Relaxed structures: Nb5Si3

The amount of Pt in Nb5Si3 was varied, by putting it in place of one Si atom in cells of 32 and 16 atoms. In each cell the atoms and the lattice relaxed.

Pt substituting for Si in Nb5Si3 (P63/mcm), 8.33% Pt, relaxed in r2SCAN:
{"group": "Amm2", "cell": {"a": 10.489, "b": 13.26, "c": 7.523}, "sites": [["Nb", "2a", 0, 0, 0.2478], ["Nb", "2b", 0.5, 0, 0.2376], ["Nb", "4c", 0.2507, 0, 0.7563], ["Nb", "4d", 0, 0.1269, 0.8747], ["Nb", "4e", 0.5, 0.1289, 0.8757], ["Nb", "8f", 0.125, 0.1664, 0.5001], ["Nb", "8f", 0.2469, 0.1267, 0.126], ["Nb", "8f", 0.3744, 0.1704, 0.4994], ["Pt", "2b", 0.5, 0, 0.5995], ["Si", "2a", 0, 0, 0.607], ["Si", "4c", 0.253, 0, 0.3952], ["Si", "4d", 0, 0.1968, 0.1968], ["Si", "4e", 0.5, 0.1957, 0.1972], ["Si", "8f", 0.2497, 0.1957, 0.8035]]}

Pt substituting for Si in Nb5Si3 (P63/mcm), 8.33% Pt, relaxed in PBEsol:
{"group": "Amm2", "cell": {"a": 10.425, "b": 13.165, "c": 7.486}, "sites": [["Nb", "2a", 0, 0, 0.2479], ["Nb", "2b", 0.5, 0, 0.2377], ["Nb", "4c", 0.2518, 0, 0.7555], ["Nb", "4d", 0, 0.1263, 0.876], ["Nb", "4e", 0.5, 0.1282, 0.8756], ["Nb", "8f", 0.125, 0.1663, 0.5002], ["Nb", "8f", 0.2467, 0.1264, 0.1258], ["Nb", "8f", 0.3744, 0.1703, 0.4993], ["Pt", "2b", 0.5, 0, 0.5986], ["Si", "2a", 0, 0, 0.6077], ["Si", "4c", 0.2532, 0, 0.395], ["Si", "4d", 0, 0.197, 0.1974], ["Si", "4e", 0.5, 0.1958, 0.1971], ["Si", "8f", 0.2495, 0.1957, 0.8034]]}

Pt substituting for Si in Nb5Si3 (P63/mcm), 8.33% Pt, relaxed in HSE06:
{"group": "Amm2", "cell": {"a": 10.454, "b": 13.216, "c": 7.49}, "sites": [["Nb", "2a", 0, 0, 0.2555], ["Nb", "2b", 0.5, 0, 0.2311], ["Nb", "4c", 0.2589, 0, 0.7593], ["Nb", "4d", 0, 0.1268, 0.88], ["Nb", "4e", 0.5, 0.1296, 0.8704], ["Nb", "8f", 0.125, 0.1658, 0.5018], ["Nb", "8f", 0.2415, 0.1259, 0.1251], ["Nb", "8f", 0.3743, 0.1711, 0.4976], ["Pt", "2b", 0.5, 0, 0.5908], ["Si", "2a", 0, 0, 0.6128], ["Si", "4c", 0.2545, 0, 0.3962], ["Si", "4d", 0, 0.1975, 0.2001], ["Si", "4e", 0.5, 0.1944, 0.1934], ["Si", "8f", 0.2496, 0.1959, 0.8033]]}

Pt substituting for Si in Nb5Si3 (P63/mcm), 8.33% Pt, relaxed in HISS:
{"group": "Amm2", "cell": {"a": 10.42, "b": 13.193, "c": 7.467}, "sites": [["Nb", "2a", 0, 0, 0.2561], ["Nb", "2b", 0.5, 0, 0.2299], ["Nb", "4c", 0.2578, 0, 0.7613], ["Nb", "4d", 0, 0.1271, 0.8791], ["Nb", "4e", 0.5, 0.13, 0.8704], ["Nb", "8f", 0.1249, 0.1658, 0.5016], ["Nb", "8f", 0.2417, 0.1254, 0.1246], ["Nb", "8f", 0.3742, 0.1712, 0.4977], ["Pt", "2b", 0.5, 0, 0.5907], ["Si", "2a", 0, 0, 0.6128], ["Si", "4c", 0.2548, 0, 0.3974], ["Si", "4d", 0, 0.1973, 0.1997], ["Si", "4e", 0.5, 0.1944, 0.1937], ["Si", "8f", 0.2496, 0.1963, 0.803]]}

Pt substituting for Si in Nb5Si3 (P63/mcm), 16.7% Pt, relaxed in r2SCAN:
16
Lattice="0 0 -5.2391 3.7443 -6.7055 0 -3.7443 -6.7055 0" pbc="T T T"
Nb -0.92 -11.687 -3.929
Si -2.263 -9.344 -3.929
Nb -2.03 -6.705 -3.929
Pt 0.739 -6.705 -3.929
Si -2.263 -4.067 -3.929
Nb -0.92 -1.724 -3.929
Nb -0.004 -8.972 -2.615
Nb -0.004 -4.439 -2.615
Nb 0.964 -11.679 -1.31
Si 2.275 -9.314 -1.31
Si -0.765 -6.705 -1.31
Nb 1.957 -6.705 -1.31
Si 2.275 -4.097 -1.31
Nb 0.964 -1.732 -1.31
Nb -0.004 -8.972 -0.005
Nb -0.004 -4.439 -0.005

Pt substituting for Si in Nb5Si3 (P63/mcm), 16.7% Pt, relaxed in PBEsol:
16
Lattice="0 0 -5.2031 3.7306 -6.6544 0 -3.7306 -6.6544 0" pbc="T T T"
Nb -0.914 -11.608 -3.902
Si -2.255 -9.273 -3.902
Nb -2.011 -6.654 -3.902
Pt 0.735 -6.654 -3.902
Si -2.255 -4.036 -3.902
Nb -0.914 -1.701 -3.902
Nb -0.004 -8.905 -2.598
Nb -0.004 -4.404 -2.598
Nb 0.957 -11.597 -1.301
Si 2.267 -9.244 -1.301
Si -0.763 -6.654 -1.301
Nb 1.943 -6.654 -1.301
Si 2.267 -4.065 -1.301
Nb 0.957 -1.712 -1.301
Nb -0.004 -8.905 -0.004
Nb -0.004 -4.404 -0.004

Pt substituting for Si in Nb5Si3 (P63/mcm), 16.7% Pt, relaxed in HSE06:
16
Lattice="0 0 -5.2206 3.7226 -6.6912 0 -3.7226 -6.6912 0" pbc="T T T"
Nb -0.916 -11.664 -3.915
Si -2.249 -9.324 -3.915
Nb -2.037 -6.691 -3.915
Pt 0.73 -6.691 -3.915
Si -2.249 -4.058 -3.915
Nb -0.916 -1.719 -3.915
Nb -0.004 -8.952 -2.605
Nb -0.004 -4.431 -2.605
Nb 0.962 -11.652 -1.305
Si 2.262 -9.293 -1.305
Si -0.754 -6.691 -1.305
Nb 1.957 -6.691 -1.305
Si 2.262 -4.089 -1.305
Nb 0.962 -1.731 -1.305
Nb -0.004 -8.952 -0.005
Nb -0.004 -4.431 -0.005

Pt substituting for Si in Nb5Si3 (P63/mcm), 16.7% Pt, relaxed in HISS:
16
Lattice="0 0 -5.2072 3.7117 -6.677 0 -3.7117 -6.677 0" pbc="T T T"
Nb -0.912 -11.635 -3.905
Si -2.241 -9.305 -3.905
Nb -2.029 -6.677 -3.905
Pt 0.728 -6.677 -3.905
Si -2.241 -4.049 -3.905
Nb -0.912 -1.719 -3.905
Nb -0.004 -8.933 -2.598
Nb -0.004 -4.421 -2.598
Nb 0.958 -11.63 -1.302
Si 2.252 -9.277 -1.302
Si -0.749 -6.677 -1.302
Nb 1.954 -6.677 -1.302
Si 2.252 -4.077 -1.302
Nb 0.958 -1.724 -1.302
Nb -0.004 -8.933 -0.006
Nb -0.004 -4.421 -0.006
